Relaxed structures: Ta6NbC7

Biaxial strain was applied to Ta6NbC7 in the (010) plane. Positive strain is tensile. The atoms and the rest of the lattice relaxed, so that the only stress is the imposed one.

Ta6NbC7 (Immm), relaxed in PBEsol:
{"group": "Immm", "cell": {"a": 3.137, "b": 4.446, "c": 21.98}, "sites": [["C", "2d", 0, 0.5, 0], ["C", "4j", 0, 0.5, 0.1427], ["C", "4j", 0, 0.5, 0.2857], ["C", "4j", 0, 0.5, 0.4278], ["Nb", "2a", 0, 0, 0], ["Ta", "4i", 0, 0, 0.143], ["Ta", "4i", 0, 0, 0.2857], ["Ta", "4i", 0, 0, 0.429]]}

Ta6NbC7 (Immm), -2% biaxial strain in the (010) plane, relaxed in r2SCAN:
{"group": "Immm", "cell": {"a": 3.091, "b": 4.496, "c": 21.658}, "sites": [["C", "2d", 0, 0.5, 0], ["C", "4j", 0, 0.5, 0.1427], ["C", "4j", 0, 0.5, 0.2857], ["C", "4j", 0, 0.5, 0.4277], ["Nb", "2a", 0, 0, 0], ["Ta", "4i", 0, 0, 0.143], ["Ta", "4i", 0, 0, 0.2857], ["Ta", "4i", 0, 0, 0.4289]]}

Ta6NbC7 (Immm), -2% biaxial strain in the (010) plane, relaxed in PBEsol:
{"group": "Immm", "cell": {"a": 3.075, "b": 4.469, "c": 21.541}, "sites": [["C", "2d", 0, 0.5, 0], ["C", "4j", 0, 0.5, 0.1427], ["C", "4j", 0, 0.5, 0.2857], ["C", "4j", 0, 0.5, 0.428], ["Nb", "2a", 0, 0, 0], ["Ta", "4i", 0, 0, 0.143], ["Ta", "4i", 0, 0, 0.2857], ["Ta", "4i", 0, 0, 0.4289]]}

Ta6NbC7 (Immm), -1% biaxial strain in the (010) plane, relaxed in r2SCAN:
{"group": "Immm", "cell": {"a": 3.122, "b": 4.483, "c": 21.879}, "sites": [["C", "2d", 0, 0.5, 0], ["C", "4j", 0, 0.5, 0.1427], ["C", "4j", 0, 0.5, 0.2857], ["C", "4j", 0, 0.5, 0.4276], ["Nb", "2a", 0, 0, 0], ["Ta", "4i", 0, 0, 0.143], ["Ta", "4i", 0, 0, 0.2857], ["Ta", "4i", 0, 0, 0.429]]}

Ta6NbC7 (Immm), -1% biaxial strain in the (010) plane, relaxed in PBEsol:
{"group": "Immm", "cell": {"a": 3.106, "b": 4.458, "c": 21.76}, "sites": [["C", "2d", 0, 0.5, 0], ["C", "4j", 0, 0.5, 0.1427], ["C", "4j", 0, 0.5, 0.2857], ["C", "4j", 0, 0.5, 0.4279], ["Nb", "2a", 0, 0, 0], ["Ta", "4i", 0, 0, 0.143], ["Ta", "4i", 0, 0, 0.2857], ["Ta", "4i", 0, 0, 0.4289]]}

Ta6NbC7 (Immm), +1% biaxial strain in the (010) plane, relaxed in r2SCAN:
{"group": "Immm", "cell": {"a": 3.185, "b": 4.456, "c": 22.321}, "sites": [["C", "2d", 0, 0.5, 0], ["C", "4j", 0, 0.5, 0.1428], ["C", "4j", 0, 0.5, 0.2857], ["C", "4j", 0, 0.5, 0.4274], ["Nb", "2a", 0, 0, 0], ["Ta", "4i", 0, 0, 0.1431], ["Ta", "4i", 0, 0, 0.2856], ["Ta", "4i", 0, 0, 0.4291]]}

Ta6NbC7 (Immm), +1% biaxial strain in the (010) plane, relaxed in PBEsol:
{"group": "Immm", "cell": {"a": 3.169, "b": 4.434, "c": 22.2}, "sites": [["C", "2d", 0, 0.5, 0], ["C", "4j", 0, 0.5, 0.1427], ["C", "4j", 0, 0.5, 0.2857], ["C", "4j", 0, 0.5, 0.4277], ["Nb", "2a", 0, 0, 0], ["Ta", "4i", 0, 0, 0.143], ["Ta", "4i", 0, 0, 0.2857], ["Ta", "4i", 0, 0, 0.429]]}

Ta6NbC7 (Immm), +2% biaxial strain in the (010) plane, relaxed in r2SCAN:
{"group": "Immm", "cell": {"a": 3.217, "b": 4.442, "c": 22.542}, "sites": [["C", "2d", 0, 0.5, 0], ["C", "4j", 0, 0.5, 0.1428], ["C", "4j", 0, 0.5, 0.2858], ["C", "4j", 0, 0.5, 0.4272], ["Nb", "2a", 0, 0, 0], ["Ta", "4i", 0, 0, 0.1431], ["Ta", "4i", 0, 0, 0.2855], ["Ta", "4i", 0, 0, 0.4293]]}

Ta6NbC7 (Immm), +2% biaxial strain in the (010) plane, relaxed in PBEsol:
{"group": "Immm", "cell": {"a": 3.2, "b": 4.421, "c": 22.42}, "sites": [["C", "2d", 0, 0.5, 0], ["C", "4j", 0, 0.5, 0.1427], ["C", "4j", 0, 0.5, 0.2857], ["C", "4j", 0, 0.5, 0.4276], ["Nb", "2a", 0, 0, 0], ["Ta", "4i", 0, 0, 0.143], ["Ta", "4i", 0, 0, 0.2856], ["Ta", "4i", 0, 0, 0.4292]]}

Ta6NbC7 (Immm), +2% biaxial strain in the (010) plane, other dimensions held, relaxed in r2SCAN:
{"group": "Immm", "cell": {"a": 3.217, "b": 4.469, "c": 22.542}, "sites": [["C", "2d", 0, 0.5, 0], ["C", "4j", 0, 0.5, 0.1428], ["C", "4j", 0, 0.5, 0.2857], ["C", "4j", 0, 0.5, 0.4273], ["Nb", "2a", 0, 0, 0], ["Ta", "4i", 0, 0, 0.1431], ["Ta", "4i", 0, 0, 0.2855], ["Ta", "4i", 0, 0, 0.4293]]}

Ta6NbC7 (Immm), +2% biaxial strain in the (010) plane, other dimensions held, relaxed in PBEsol:
{"group": "Immm", "cell": {"a": 3.2, "b": 4.446, "c": 22.42}, "sites": [["C", "2d", 0, 0.5, 0], ["C", "4j", 0, 0.5, 0.1427], ["C", "4j", 0, 0.5, 0.2857], ["C", "4j", 0, 0.5, 0.4276], ["Nb", "2a", 0, 0, 0], ["Ta", "4i", 0, 0, 0.143], ["Ta", "4i", 0, 0, 0.2856], ["Ta", "4i", 0, 0, 0.4291]]}
